Relaxed structures: Ag5Cu4

The amount of Ni in Ag5Cu4 was varied, by putting it in place of one Cu atom (8-fold site) in cells of 36, 18 and 9 atoms. In each cell the atoms and the lattice relaxed.

Ag5Cu4 (I4/mmm), relaxed in r2SCAN+rVV10:
{"group": "I4/mmm", "cell": {"a": 2.843, "c": 32.184}, "sites": [["Ag", "2a", 0, 0, 0], ["Ag", "4e", 0, 0, 0.1291], ["Ag", "4e", 0, 0, 0.4355], ["Cu", "4e", 0, 0, 0.228], ["Cu", "4e", 0, 0, 0.3159]]}

Ag5Cu4 (I4/mmm), relaxed in HSE06:
{"group": "I4/mmm", "cell": {"a": 2.889, "c": 32.808}, "sites": [["Ag", "2a", 0, 0, 0], ["Ag", "4e", 0, 0, 0.1283], ["Ag", "4e", 0, 0, 0.436], ["Cu", "4e", 0, 0, 0.2278], ["Cu", "4e", 0, 0, 0.3168]]}

Ag5Cu4 (I4/mmm), relaxed in HSEsol:
{"group": "I4/mmm", "cell": {"a": 2.846, "c": 32.232}, "sites": [["Ag", "2a", 0, 0, 0], ["Ag", "4e", 0, 0, 0.1281], ["Ag", "4e", 0, 0, 0.436], ["Cu", "4e", 0, 0, 0.2277], ["Cu", "4e", 0, 0, 0.317]]}

Ni substituting for Cu (8-fold site) in Ag5Cu4 (I4/mmm), 6.25% Ni, relaxed in r2SCAN:
36
Lattice="-5.7224 -0.0134 0.0037 0.0134 5.7224 -0.0037 1.4443 1.4443 -16.1342" pbc="T T T"
Ag -1.417 1.437 -16.13
Ag -1.41 4.299 -16.132
Ag 1.451 4.305 -16.134
Ag -2.848 2.861 -14.037
Ag 0.016 2.867 -14.039
Ag -2.842 5.725 -14.039
Ag 0.023 5.732 -14.04
Ag -1.415 4.294 -11.952
Ag -4.283 1.426 -11.914
Ag -1.421 1.433 -11.94
Ag -4.276 4.287 -11.94
Cu -2.832 2.877 -10.163
Cu -0.005 2.883 -10.164
Cu -2.826 5.704 -10.164
Cu 0.001 5.71 -10.168
Cu -4.284 1.425 -8.782
Cu -1.422 1.432 -8.77
Cu -4.277 4.287 -8.77
Ni -1.415 4.294 -8.758
Cu -2.844 2.864 -7.376
Cu 0.008 2.87 -7.377
Cu -2.839 5.717 -7.377
Cu 0.015 5.724 -7.376
Cu -4.282 1.427 -5.968
Cu -1.423 1.433 -5.966
Cu -4.276 4.286 -5.966
Cu -1.415 4.294 -5.98
Ag -2.848 2.861 -4.188
Ag 0.01 2.867 -4.193
Ag -2.842 5.719 -4.193
Ag 0.017 5.726 -4.195
Ag -4.286 1.423 -2.089
Ag -1.425 1.43 -2.091
Ag -4.279 4.284 -2.091
Ag -1.418 4.291 -2.09
Ag 0 0 0.001

Ni substituting for Cu (8-fold site) in Ag5Cu4 (I4/mmm), 6.25% Ni, relaxed in PBEsol:
36
Lattice="-5.6774 -0.0098 0.0054 0.0098 5.6774 -0.0054 1.4369 1.4369 -15.9564" pbc="T T T"
Ag -1.402 1.432 -15.952
Ag -1.397 4.271 -15.954
Ag 1.442 4.276 -15.957
Ag -2.824 2.844 -13.899
Ag 0.018 2.849 -13.901
Ag -2.819 5.686 -13.901
Ag 0.023 5.69 -13.904
Ag -1.404 4.264 -11.853
Ag -4.247 1.421 -11.819
Ag -1.408 1.426 -11.841
Ag -4.242 4.259 -11.841
Cu -2.811 2.856 -10.085
Cu -0.002 2.861 -10.086
Cu -2.807 5.665 -10.086
Cu 0.002 5.67 -10.09
Cu -4.248 1.419 -8.693
Cu -1.409 1.424 -8.684
Cu -4.244 4.259 -8.684
Ni -1.404 4.264 -8.673
Cu -2.823 2.845 -7.283
Cu 0.01 2.849 -7.285
Cu -2.818 5.677 -7.285
Cu 0.014 5.682 -7.286
Cu -4.247 1.421 -5.866
Cu -1.41 1.425 -5.866
Cu -4.243 4.257 -5.866
Cu -1.405 4.263 -5.881
Ag -2.826 2.842 -4.108
Ag 0.01 2.847 -4.113
Ag -2.821 5.677 -4.113
Ag 0.015 5.682 -4.115
Ag -1.414 1.42 -2.051
Ag -4.247 4.254 -2.051
Ag -1.409 4.259 -2.051
Ag -4.252 1.415 -2.048
Ag 0 0 0.001

Ni substituting for Cu (8-fold site) in Ag5Cu4 (I4/mmm), 6.25% Ni, relaxed in r2SCAN+rVV10:
36
Lattice="-5.6922 -0.0124 0.004 0.0124 5.6922 -0.004 1.4374 1.4374 -16.0216" pbc="T T T"
Ag -1.409 1.431 -16.018
Ag -1.403 4.277 -16.018
Ag 1.443 4.283 -16.022
Ag -2.833 2.847 -13.944
Ag 0.016 2.853 -13.946
Ag -2.827 5.696 -13.946
Ag 0.022 5.702 -13.948
Ag -1.414 1.426 -11.867
Ag -4.254 4.266 -11.867
Ag -1.408 4.272 -11.878
Ag -4.26 1.42 -11.845
Cu -2.819 2.86 -10.103
Cu -0.003 2.866 -10.104
Cu -2.814 5.677 -10.104
Cu 0.003 5.683 -10.108
Cu -4.261 1.419 -8.721
Cu -1.414 1.425 -8.713
Cu -4.255 4.266 -8.713
Ni -1.408 4.272 -8.703
Cu -2.829 2.85 -7.32
Cu 0.008 2.855 -7.321
Cu -2.824 5.688 -7.321
Cu 0.014 5.694 -7.321
Cu -4.259 1.421 -5.916
Cu -1.415 1.426 -5.914
Cu -4.254 4.265 -5.914
Cu -1.408 4.272 -5.927
Ag 0.009 2.852 -4.152
Ag -2.827 5.689 -4.152
Ag 0.016 5.696 -4.154
Ag -2.834 2.846 -4.148
Ag -4.263 1.416 -2.069
Ag -1.418 1.423 -2.072
Ag -4.257 4.262 -2.072
Ag -1.411 4.269 -2.071
Ag 0 0 0.001

Ni substituting for Cu (8-fold site) in Ag5Cu4 (I4/mmm), 6.25% Ni, relaxed in HSE06:
36
Lattice="-5.7857 -0.0176 0.0019 0.0176 5.7857 -0.0019 1.4561 1.4561 -16.2948" pbc="T T T"
Ag -1.437 1.447 -16.291
Ag -1.428 4.34 -16.292
Ag 1.465 4.349 -16.293
Ag -2.882 2.886 -14.189
Ag 0.016 2.894 -14.19
Ag -2.875 5.784 -14.19
Ag 0.024 5.792 -14.191
Ag -4.333 1.436 -12.05
Ag -1.439 1.445 -12.085
Ag -4.323 4.329 -12.085
Ag -1.431 4.337 -12.103
Cu -2.857 2.911 -10.29
Cu -0.013 2.92 -10.29
Cu -2.848 5.755 -10.29
Cu -0.006 5.762 -10.292
Cu -4.333 1.435 -8.882
Cu -1.439 1.444 -8.866
Cu -4.324 4.329 -8.866
Ni -1.431 4.337 -8.848
Cu -2.872 2.896 -7.448
Cu 0.004 2.904 -7.448
Cu -2.865 5.772 -7.448
Cu 0.011 5.78 -7.446
Cu -4.331 1.437 -6.007
Cu -1.44 1.446 -5.998
Cu -4.322 4.328 -5.998
Cu -1.431 4.338 -6.009
Ag -2.88 2.888 -4.203
Ag 0.01 2.897 -4.207
Ag -2.871 5.778 -4.207
Ag 0.019 5.787 -4.208
Ag -4.333 1.435 -2.098
Ag -1.441 1.444 -2.1
Ag -4.324 4.327 -2.1
Ag -1.432 4.336 -2.098
Ag 0 0 0.001

Ni substituting for Cu (8-fold site) in Ag5Cu4 (I4/mmm), 6.25% Ni, relaxed in HSEsol:
36
Lattice="-5.6978 -0.0154 0.0039 0.0154 5.6978 -0.0039 1.4391 1.4391 -16.0355" pbc="T T T"
Ag -1.41 1.431 -16.031
Ag -1.402 4.28 -16.032
Ag 1.446 4.288 -16.035
Ag -2.836 2.847 -13.966
Ag 0.018 2.854 -13.968
Ag -2.828 5.7 -13.968
Ag 0.026 5.708 -13.97
Ag -4.264 1.418 -11.87
Ag -1.415 1.426 -11.898
Ag -4.256 4.268 -11.898
Ag -1.407 4.275 -11.915
Cu -2.815 2.867 -10.134
Cu -0.008 2.874 -10.135
Cu -2.808 5.675 -10.135
Cu -0.001 5.682 -10.137
Cu -4.264 1.418 -8.739
Cu -1.415 1.425 -8.727
Cu -4.257 4.267 -8.727
Ni -1.407 4.275 -8.714
Cu -2.827 2.855 -7.325
Cu 0.006 2.861 -7.326
Cu -2.821 5.689 -7.326
Cu 0.014 5.696 -7.326
Cu -4.263 1.42 -5.901
Cu -1.416 1.427 -5.895
Cu -4.256 4.266 -5.895
Cu -1.407 4.276 -5.907
Ag -2.835 2.848 -4.13
Ag 0.011 2.855 -4.133
Ag -2.827 5.694 -4.133
Ag 0.019 5.702 -4.135
Ag -4.267 1.416 -2.06
Ag -1.418 1.424 -2.063
Ag -4.259 4.264 -2.063
Ag -1.41 4.272 -2.061
Ag 0 0 0.001

Ni substituting for Cu (8-fold site) in Ag5Cu4 (I4/mmm), 12.5% Ni, relaxed in r2SCAN:
18
Lattice="2.8526 2.8526 0 2.8545 -2.8545 0 1.4263 1.4263 -16.1659" pbc="T T T"
Ag 1.426 1.426 -16.162
Ag 4.28 1.425 -16.163
Ag 2.854 -0.001 -14.053
Ag 2.853 2.853 -14.055
Ag 1.426 1.426 -11.937
Ag 4.28 1.425 -11.948
Cu 2.854 -0.001 -10.164
Cu 2.853 2.853 -10.165
Ni 1.426 1.426 -8.784
Cu 4.28 1.425 -8.785
Cu 2.854 -0.001 -7.403
Cu 2.853 2.853 -7.403
Cu 1.426 1.426 -6.009
Cu 4.28 1.425 -5.995
Ag 2.854 -0.001 -4.217
Ag 2.853 2.853 -4.21
Ag 1.426 1.426 -2.101
Ag 4.28 1.425 -2.104

Ni substituting for Cu (8-fold site) in Ag5Cu4 (I4/mmm), 12.5% Ni, relaxed in PBEsol:
18
Lattice="2.8211 2.8211 0 2.8236 -2.8236 0 1.4105 1.4105 -16.0825" pbc="T T T"
Ag 1.411 1.411 -16.079
Ag 4.233 1.409 -16.079
Ag 2.822 -0.001 -14.002
Ag 2.821 2.821 -14.003
Ag 1.411 1.411 -11.918
Ag 4.233 1.409 -11.925
Cu 2.822 -0.001 -10.151
Cu 2.821 2.821 -10.152
Ni 1.411 1.411 -8.75
Cu 4.233 1.409 -8.751
Cu 2.822 -0.001 -7.352
Cu 2.821 2.821 -7.352
Cu 1.411 1.411 -5.937
Cu 4.233 1.409 -5.925
Ag 2.822 -0.001 -4.154
Ag 2.821 2.821 -4.149
Ag 1.411 1.411 -2.07
Ag 4.233 1.409 -2.073

Ni substituting for Cu (8-fold site) in Ag5Cu4 (I4/mmm), 12.5% Ni, relaxed in r2SCAN+rVV10:
18
Lattice="2.838 2.838 0 2.8374 -2.8374 0 1.419 1.419 -16.0628" pbc="T T T"
Ag 1.419 1.419 -16.06
Ag 4.257 1.419 -16.06
Ag 2.838 0 -13.969
Ag 2.838 2.838 -13.971
Ag 1.419 1.419 -11.874
Ag 4.257 1.419 -11.883
Cu 2.838 0 -10.111
Cu 2.838 2.838 -10.112
Ni 1.419 1.419 -8.732
Cu 4.257 1.419 -8.732
Cu 2.838 0 -7.352
Cu 2.838 2.838 -7.351
Cu 1.419 1.419 -5.959
Cu 4.257 1.419 -5.946
Ag 2.838 0 -4.178
Ag 2.838 2.838 -4.172
Ag 1.419 1.419 -2.082
Ag 4.257 1.419 -2.086

Ni substituting for Cu (8-fold site) in Ag5Cu4 (I4/mmm), 12.5% Ni, relaxed in HSE06:
18
Lattice="2.8746 2.8746 0 2.8729 -2.8729 0 1.4373 1.4373 -16.443" pbc="T T T"
Ag 1.437 1.437 -16.438
Ag 4.311 1.438 -16.44
Ag 2.874 0.001 -14.31
Ag 2.875 2.875 -14.312
Ag 1.437 1.437 -12.174
Ag 4.311 1.438 -12.186
Cu 2.874 0.001 -10.365
Cu 2.875 2.875 -10.368
Ni 1.437 1.437 -8.943
Cu 4.311 1.438 -8.944
Cu 2.874 0.001 -7.531
Cu 2.875 2.875 -7.532
Cu 1.437 1.437 -6.081
Cu 4.311 1.438 -6.065
Ag 2.874 0.001 -4.255
Ag 2.875 2.875 -4.246
Ag 1.437 1.437 -2.119
Ag 4.311 1.438 -2.123

Ni substituting for Cu (8-fold site) in Ag5Cu4 (I4/mmm), 12.5% Ni, relaxed in HSEsol:
18
Lattice="2.829 2.829 0 2.8287 -2.8287 0 1.4145 1.4145 -16.1926" pbc="T T T"
Ag 1.414 1.414 -16.188
Ag 4.243 1.415 -16.19
Ag 2.829 0 -14.097
Ag 2.829 2.829 -14.099
Ag 1.414 1.414 -11.999
Ag 4.243 1.415 -12.008
Cu 2.829 0 -10.218
Cu 2.829 2.829 -10.221
Ni 1.414 1.414 -8.81
Cu 4.243 1.415 -8.811
Cu 2.829 0 -7.41
Cu 2.829 2.829 -7.411
Cu 1.414 1.414 -5.977
Cu 4.243 1.415 -5.964
Ag 2.829 0 -4.181
Ag 2.829 2.829 -4.173
Ag 1.414 1.414 -2.083
Ag 4.243 1.415 -2.086

Ni substituting for Cu (8-fold site) in Ag5Cu4 (I4/mmm), 25% Ni, relaxed in r2SCAN:
9
Lattice="0 -2.8723 0 -2.8723 0 0 1.4362 -1.4362 -15.877" pbc="T T T"
Ag -1.436 -1.436 -15.869
Ag 0 -2.872 -13.792
Ag -1.436 -1.436 -11.709
Cu 0 -2.872 -9.971
Ni -1.436 -1.436 -8.629
Cu 0 -2.872 -7.285
Cu -1.436 -1.436 -5.914
Ag 0 -2.872 -4.149
Ag -1.436 -1.436 -2.067

Ni substituting for Cu (8-fold site) in Ag5Cu4 (I4/mmm), 25% Ni, relaxed in PBEsol:
9
Lattice="0 -2.8453 0 -2.8453 0 0 1.4227 -1.4227 -15.7545" pbc="T T T"
Ag -1.423 -1.423 -15.747
Ag 0 -2.845 -13.705
Ag -1.423 -1.423 -11.656
Cu 0 -2.845 -9.929
Ni -1.423 -1.423 -8.572
Cu 0 -2.845 -7.218
Cu -1.423 -1.423 -5.833
Ag 0 -2.845 -4.081
Ag -1.423 -1.423 -2.032

Ni substituting for Cu (8-fold site) in Ag5Cu4 (I4/mmm), 25% Ni, relaxed in r2SCAN+rVV10:
9
Lattice="0 -2.8546 0 -2.8546 0 0 1.4273 -1.4273 -15.7969" pbc="T T T"
Ag -1.427 -1.427 -15.79
Ag 0 -2.855 -13.729
Ag -1.427 -1.427 -11.663
Cu 0 -2.855 -9.932
Ni -1.427 -1.427 -8.589
Cu 0 -2.855 -7.243
Cu -1.427 -1.427 -5.872
Ag 0 -2.855 -4.116
Ag -1.427 -1.427 -2.05

Ni substituting for Cu (8-fold site) in Ag5Cu4 (I4/mmm), 25% Ni, relaxed in HSE06:
9
Lattice="0 -2.9037 0 -2.9037 0 0 1.4518 -1.4518 -15.9939" pbc="T T T"
Ag -1.452 -1.452 -15.984
Ag 0 -2.904 -13.897
Ag -1.452 -1.452 -11.804
Cu 0 -2.904 -10.052
Ni -1.452 -1.452 -8.699
Cu 0 -2.904 -7.353
Cu -1.452 -1.452 -5.948
Ag 0 -2.904 -4.162
Ag -1.452 -1.452 -2.072

Ni substituting for Cu (8-fold site) in Ag5Cu4 (I4/mmm), 25% Ni, relaxed in HSEsol:
9
Lattice="0 -2.8567 0 -2.8567 0 0 1.4284 -1.4284 -15.7708" pbc="T T T"
Ag -1.428 -1.428 -15.761
Ag 0 -2.857 -13.71
Ag -1.428 -1.428 -11.653
Cu 0 -2.857 -9.926
Ni -1.428 -1.428 -8.581
Cu 0 -2.857 -7.243
Cu -1.428 -1.428 -5.852
Ag 0 -2.857 -4.092
Ag -1.428 -1.428 -2.037
